Relaxed structures: Sn3Si4Ge7

The Si and Sn atoms of Sn3Si4Ge7 were arranged in different patterns on the sites that they share. All patterns used one cell of 14 atoms with 7 of these sites, and the atoms and the lattice relaxed.

Sn3Si4Ge7 (R3m), R3m order with 29% unlike pairs, relaxed in r2SCAN (VASP):
{"group": "R3m", "cell": {"a": 4.095, "c": 70.457}, "sites": [["Ge", "3a", 0, 0, 0.0377], ["Ge", "3a", 0, 0, 0.1783], ["Ge", "3a", 0, 0, 0.3192], ["Ge", "3a", 0, 0, 0.4601], ["Ge", "3a", 0, 0, 0.6082], ["Ge", "3a", 0, 0, 0.749], ["Ge", "3a", 0, 0, 0.8968], ["Si", "3a", 0, 0, 0.2854], ["Si", "3a", 0, 0, 0.4262], ["Si", "3a", 0, 0, 0.574], ["Si", "3a", 0, 0, 0.7148], ["Sn", "3a", 0, 0, 0.0001], ["Sn", "3a", 0, 0, 0.141], ["Sn", "3a", 0, 0, 0.8592]]}

Sn3Si4Ge7 (R3m), R3m order with 29% unlike pairs, relaxed in LAK (VASP):
{"group": "R3m", "cell": {"a": 4.16, "c": 71.682}, "sites": [["Ge", "3a", 0, 0, 0.1031], ["Ge", "3a", 0, 0, 0.251], ["Ge", "3a", 0, 0, 0.3918], ["Ge", "3a", 0, 0, 0.5399], ["Ge", "3a", 0, 0, 0.6808], ["Ge", "3a", 0, 0, 0.8217], ["Ge", "3a", 0, 0, 0.9623], ["Si", "3a", 0, 0, 0.2851], ["Si", "3a", 0, 0, 0.4259], ["Si", "3a", 0, 0, 0.5737], ["Si", "3a", 0, 0, 0.7146], ["Sn", "3a", 0, 0, 0], ["Sn", "3a", 0, 0, 0.1409], ["Sn", "3a", 0, 0, 0.8591]]}

Sn3Si4Ge7 (R3m), R3m order with 29% unlike pairs, relaxed in AM05 (SIESTA):
{"group": "R3m", "cell": {"a": 4.123, "c": 70.84}, "sites": [["Ge", "3a", 0, 0, 0.0377], ["Ge", "3a", 0, 0, 0.1783], ["Ge", "3a", 0, 0, 0.3192], ["Ge", "3a", 0, 0, 0.4601], ["Ge", "3a", 0, 0, 0.6082], ["Ge", "3a", 0, 0, 0.749], ["Ge", "3a", 0, 0, 0.8969], ["Si", "3a", 0, 0, 0.2853], ["Si", "3a", 0, 0, 0.4261], ["Si", "3a", 0, 0, 0.5739], ["Si", "3a", 0, 0, 0.7147], ["Sn", "3a", 0, 0, 0.0001], ["Sn", "3a", 0, 0, 0.141], ["Sn", "3a", 0, 0, 0.8593]]}

Sn3Si4Ge7 (R3m), R3m order with 43% unlike pairs, relaxed in r2SCAN (VASP):
{"group": "R3m", "cell": {"a": 4.093, "c": 70.462}, "sites": [["Ge", "3a", 0, 0, 0.1046], ["Ge", "3a", 0, 0, 0.2526], ["Ge", "3a", 0, 0, 0.3933], ["Ge", "3a", 0, 0, 0.5341], ["Ge", "3a", 0, 0, 0.6822], ["Ge", "3a", 0, 0, 0.8231], ["Ge", "3a", 0, 0, 0.9637], ["Si", "3a", 0, 0, 0.2865], ["Si", "3a", 0, 0, 0.4275], ["Si", "3a", 0, 0, 0.7161], ["Si", "3a", 0, 0, 0.8569], ["Sn", "3a", 0, 0, 0.0013], ["Sn", "3a", 0, 0, 0.1422], ["Sn", "3a", 0, 0, 0.5717]]}

Sn3Si4Ge7 (R3m), R3m order with 43% unlike pairs, relaxed in AM05 (SIESTA):
{"group": "R3m", "cell": {"a": 4.123, "c": 70.852}, "sites": [["Ge", "3a", 0, 0, 0.0363], ["Ge", "3a", 0, 0, 0.1769], ["Ge", "3a", 0, 0, 0.3178], ["Ge", "3a", 0, 0, 0.4659], ["Ge", "3a", 0, 0, 0.6067], ["Ge", "3a", 0, 0, 0.7473], ["Ge", "3a", 0, 0, 0.8955], ["Si", "3a", 0, 0, 0.143], ["Si", "3a", 0, 0, 0.2838], ["Si", "3a", 0, 0, 0.5725], ["Si", "3a", 0, 0, 0.7134], ["Sn", "3a", 0, 0, 0.4283], ["Sn", "3a", 0, 0, 0.8579], ["Sn", "3a", 0, 0, 0.9987]]}

Sn3Si4Ge7 (R3m), R3m order with 14% unlike pairs, relaxed in r2SCAN (VASP):
{"group": "R3m", "cell": {"a": 4.096, "c": 70.453}, "sites": [["Ge", "3a", 0, 0, 0.0324], ["Ge", "3a", 0, 0, 0.1798], ["Ge", "3a", 0, 0, 0.321], ["Ge", "3a", 0, 0, 0.4616], ["Ge", "3a", 0, 0, 0.6097], ["Ge", "3a", 0, 0, 0.7435], ["Ge", "3a", 0, 0, 0.8984], ["Si", "3a", 0, 0, 0.2869], ["Si", "3a", 0, 0, 0.5755], ["Si", "3a", 0, 0, 0.7096], ["Si", "3a", 0, 0, 0.9982], ["Sn", "3a", 0, 0, 0.1425], ["Sn", "3a", 0, 0, 0.4244], ["Sn", "3a", 0, 0, 0.8607]]}

Sn3Si4Ge7 (R3m), R3m order with 14% unlike pairs, relaxed in LAK (VASP):
{"group": "R3m", "cell": {"a": 4.161, "c": 71.674}, "sites": [["Ge", "3a", 0, 0, 0.1015], ["Ge", "3a", 0, 0, 0.2566], ["Ge", "3a", 0, 0, 0.3903], ["Ge", "3a", 0, 0, 0.5384], ["Ge", "3a", 0, 0, 0.679], ["Ge", "3a", 0, 0, 0.8201], ["Ge", "3a", 0, 0, 0.9677], ["Si", "3a", 0, 0, 0.0018], ["Si", "3a", 0, 0, 0.2904], ["Si", "3a", 0, 0, 0.4243], ["Si", "3a", 0, 0, 0.7131], ["Sn", "3a", 0, 0, 0.1393], ["Sn", "3a", 0, 0, 0.5758], ["Sn", "3a", 0, 0, 0.8575]]}

Sn3Si4Ge7 (R3m), R3m order with 14% unlike pairs, relaxed in AM05 (SIESTA):
{"group": "R3m", "cell": {"a": 4.123, "c": 70.839}, "sites": [["Ge", "3a", 0, 0, 0.1015], ["Ge", "3a", 0, 0, 0.2566], ["Ge", "3a", 0, 0, 0.3903], ["Ge", "3a", 0, 0, 0.5384], ["Ge", "3a", 0, 0, 0.6789], ["Ge", "3a", 0, 0, 0.8201], ["Ge", "3a", 0, 0, 0.9676], ["Si", "3a", 0, 0, 0.0019], ["Si", "3a", 0, 0, 0.2906], ["Si", "3a", 0, 0, 0.4245], ["Si", "3a", 0, 0, 0.7132], ["Sn", "3a", 0, 0, 0.1392], ["Sn", "3a", 0, 0, 0.5757], ["Sn", "3a", 0, 0, 0.8574]]}
